Relaxed structures: TlI

In TlI, one I atom in 12 was replaced by Se, Br or Te. All runs used one cell of 24 atoms, in which the atoms and the lattice relaxed.

TlI (Cmcm), relaxed in r2SCAN+rVV10:
{"group": "Cmcm", "cell": {"a": 4.595, "b": 12.854, "c": 5.174}, "sites": [["I", "4c", 0, 0.1377, 0.75], ["Tl", "4c", 0, 0.3961, 0.75]]}

TlI (Cmcm), relaxed in rVV10:
{"group": "Cmcm", "cell": {"a": 4.625, "b": 13.015, "c": 5.249}, "sites": [["I", "4c", 0, 0.1351, 0.75], ["Tl", "4c", 0, 0.3938, 0.75]]}

Se substituting for I in TlI (Cmcm), 1 in 12, relaxed in r2SCAN+rVV10:
{"group": "Imm2", "cell": {"a": 10.376, "b": 13.345, "c": 12.89}, "sites": [["I", "2b", 0, 0.5, 0.2373], ["I", "4c", 0.2487, 0, 0.0126], ["I", "4d", 0, 0.1733, 0.2388], ["I", "4d", 0, 0.3358, 0.7367], ["I", "8e", 0.2485, 0.1672, 0.5074], ["Se", "2a", 0, 0, 0.7483], ["Tl", "2a", 0, 0, 0.5232], ["Tl", "2b", 0, 0.5, 0.9757], ["Tl", "4c", 0.2369, 0, 0.2739], ["Tl", "4d", 0, 0.1656, 0.9823], ["Tl", "4d", 0, 0.3346, 0.4693], ["Tl", "8e", 0.2268, 0.1532, 0.7647]]}

Se substituting for I in TlI (Cmcm), 1 in 12, relaxed in rVV10:
{"group": "Imm2", "cell": {"a": 10.516, "b": 13.476, "c": 13.064}, "sites": [["I", "2b", 0, 0.5, 0.2409], ["I", "4c", 0.2492, 0, 0.0108], ["I", "4d", 0, 0.1755, 0.2407], ["I", "4d", 0, 0.3374, 0.7391], ["I", "8e", 0.2487, 0.1671, 0.5041], ["Se", "2a", 0, 0, 0.7536], ["Tl", "2a", 0, 0, 0.5255], ["Tl", "2b", 0, 0.5, 0.9801], ["Tl", "4c", 0.2354, 0, 0.2713], ["Tl", "4d", 0, 0.1654, 0.9829], ["Tl", "4d", 0, 0.3349, 0.4736], ["Tl", "8e", 0.2288, 0.1549, 0.7617]]}

Br substituting for I in TlI (Cmcm), 1 in 12, relaxed in r2SCAN+rVV10:
{"group": "Imm2", "cell": {"a": 10.303, "b": 13.729, "c": 12.815}, "sites": [["Br", "2a", 0, 0, 0.7354], ["I", "2b", 0, 0.5, 0.2367], ["I", "4c", 0.2479, 0, 0.0131], ["I", "4d", 0, 0.1714, 0.2382], ["I", "4d", 0, 0.3348, 0.7364], ["I", "8e", 0.2498, 0.1672, 0.5122], ["Tl", "2a", 0, 0, 0.4898], ["Tl", "2b", 0, 0.5, 0.9771], ["Tl", "4c", 0.2451, 0, 0.2727], ["Tl", "4d", 0, 0.1668, 0.98], ["Tl", "4d", 0, 0.3344, 0.476], ["Tl", "8e", 0.2411, 0.1614, 0.7699]]}

Br substituting for I in TlI (Cmcm), 1 in 12, relaxed in rVV10:
{"group": "Imm2", "cell": {"a": 10.452, "b": 13.828, "c": 12.977}, "sites": [["Br", "2b", 0, 0.5, 0.0118], ["I", "2a", 0, 0, 0.5105], ["I", "4c", 0.2477, 0.5, 0.7398], ["I", "4d", 0, 0.1648, 0.0109], ["I", "4d", 0, 0.3279, 0.5092], ["I", "8e", 0.2496, 0.3329, 0.2406], ["Tl", "2a", 0, 0, 0.7703], ["Tl", "2b", 0, 0.5, 0.2575], ["Tl", "4c", 0.2445, 0.5, 0.4798], ["Tl", "4d", 0, 0.1656, 0.2716], ["Tl", "4d", 0, 0.3329, 0.7678], ["Tl", "8e", 0.2408, 0.3387, 0.9823]]}

Te substituting for I in TlI (Cmcm), 1 in 12, spin-polarized, relaxed in r2SCAN+rVV10 (doubtful):
{"group": "Imm2", "cell": {"a": 10.426, "b": 13.463, "c": 12.887}, "sites": [["I", "2b", 0, 0.5, 0.2385], ["I", "4c", 0.2477, 0.5, 0.5147], ["I", "4d", 0, 0.1692, 0.2402], ["I", "4d", 0, 0.3344, 0.7388], ["I", "8e", 0.249, 0.3319, 0.0083], ["Te", "2a", 0, 0, 0.751], ["Tl", "2a", 0, 0, 0.5046], ["Tl", "2b", 0, 0.5, 0.9754], ["Tl", "4c", 0.2414, 0, 0.2727], ["Tl", "4d", 0, 0.1627, 0.9792], ["Tl", "4d", 0, 0.334, 0.4744], ["Tl", "8e", 0.2399, 0.1605, 0.7643]]}

Te substituting for I in TlI (Cmcm), 1 in 12, spin-polarized, relaxed in rVV10:
{"group": "Imm2", "cell": {"a": 10.577, "b": 13.578, "c": 13.062}, "sites": [["I", "2b", 0, 0.5, 0.242], ["I", "4c", 0.2474, 0.5, 0.5128], ["I", "4d", 0, 0.1701, 0.2422], ["I", "4d", 0, 0.3355, 0.7412], ["I", "8e", 0.2492, 0.3319, 0.0052], ["Te", "2a", 0, 0, 0.7548], ["Tl", "2a", 0, 0, 0.5068], ["Tl", "2b", 0, 0.5, 0.98], ["Tl", "4c", 0.241, 0, 0.2703], ["Tl", "4d", 0, 0.1628, 0.9807], ["Tl", "4d", 0, 0.3343, 0.4777], ["Tl", "8e", 0.241, 0.162, 0.7615]]}
